Relaxed structures: PtPd3Se8

Sheets with different numbers of layers were taken from layered PtPd3Se8, stacked as in the bulk. Each sheet stands free in vacuum, and its atoms and in-plane lattice relaxed.

PtPd3Se8 (C2/m), relaxed in rVV10:
{"group": "C2/m", "cell": {"a": 10.011, "b": 7.661, "c": 8.315, "beta": 126.99}, "sites": [["Pd", "2a", 0, 0, 0], ["Pd", "4f", 0.25, 0.25, 0.5], ["Pt", "2b", 0, 0.5, 0], ["Se", "4i", 0.2016, 0.5, 0.668], ["Se", "4i", 0.2043, 0, 0.6684], ["Se", "8j", 0.0503, 0.2515, 0.8348]]}

A sheet of PtPd3Se8 (C2/m), 1 layer, relaxed in r2SCAN+D3(BJ):
12
Lattice="7.3434 0 0 -3.6717 6.3596 0 0 0 15.6603" pbc="T T F"
Se 1.839 1.058 6.497
Se 5.504 1.058 6.497
Se 0 4.243 6.497
Se 3.672 4.24 6.499
Pd 0 0 7.83
Pt 3.672 0 7.83
Pd -1.836 3.18 7.83
Pd 1.836 3.18 7.83
Se 0 2.12 9.162
Se 3.672 2.116 9.163
Se -1.833 5.301 9.163
Se 1.833 5.301 9.163

A sheet of PtPd3Se8 (C2/m), 1 layer, relaxed in rVV10:
12
Lattice="7.494 0 0 -3.747 6.49 0 0 0 15.6603" pbc="T T F"
Se 1.877 1.08 6.473
Se 5.617 1.08 6.473
Se 0 4.331 6.473
Se 3.747 4.327 6.475
Pd 0 0 7.83
Pt 3.747 0 7.83
Pd -1.874 3.245 7.83
Pd 1.874 3.245 7.83
Se 0 2.163 9.185
Se 3.747 2.159 9.187
Se -1.87 5.41 9.187
Se 1.87 5.41 9.187

A sheet of PtPd3Se8 (C2/m), 2 layers, relaxed in r2SCAN+D3(BJ):
24
Lattice="7.4056 0 0 -3.7028 6.4146 0 0 0 20.6564" pbc="T T F"
Se 1.863 1.062 6.465
Se 5.543 1.062 6.465
Se 0 4.288 6.469
Se 3.703 4.281 6.464
Pd 0 0.003 7.796
Pt 3.703 0.001 7.805
Pd 1.853 3.207 7.794
Pd 5.553 3.207 7.794
Se 0 2.139 9.098
Se 3.703 2.136 9.086
Se -1.848 5.349 9.1
Se 1.848 5.349 9.1
Se 1.848 1.065 11.557
Se 5.558 1.065 11.557
Se 0 4.275 11.558
Se 3.703 4.278 11.571
Pd 1.853 3.207 12.863
Pd 5.553 3.207 12.863
Pd 0 6.411 12.861
Pt 3.703 6.412 12.851
Se 0 2.125 14.187
Se 3.703 2.133 14.193
Se -1.863 5.352 14.192
Se 1.863 5.352 14.192

A sheet of PtPd3Se8 (C2/m), 2 layers, relaxed in rVV10:
24
Lattice="7.5719 0 0 -3.7859 6.5585 0 0 0 20.6564" pbc="T T F"
Se 1.907 1.085 6.427
Se 5.665 1.085 6.427
Se 0 4.386 6.434
Se 3.786 4.378 6.426
Pd 0 0.003 7.781
Pt 3.786 0.002 7.792
Pd 1.895 3.279 7.779
Pd 5.677 3.279 7.779
Se 0 2.187 9.11
Se 3.786 2.183 9.098
Se -1.888 5.469 9.112
Se 1.888 5.469 9.112
Se 1.888 1.089 11.544
Se 5.683 1.089 11.544
Se 0 4.371 11.547
Se 3.786 4.375 11.558
Pd 1.895 3.279 12.877
Pd 5.677 3.279 12.877
Pd 0 6.554 12.876
Pt 3.786 6.556 12.864
Se 0 2.172 14.222
Se 3.786 2.18 14.23
Se -1.907 5.473 14.229
Se 1.907 5.473 14.229
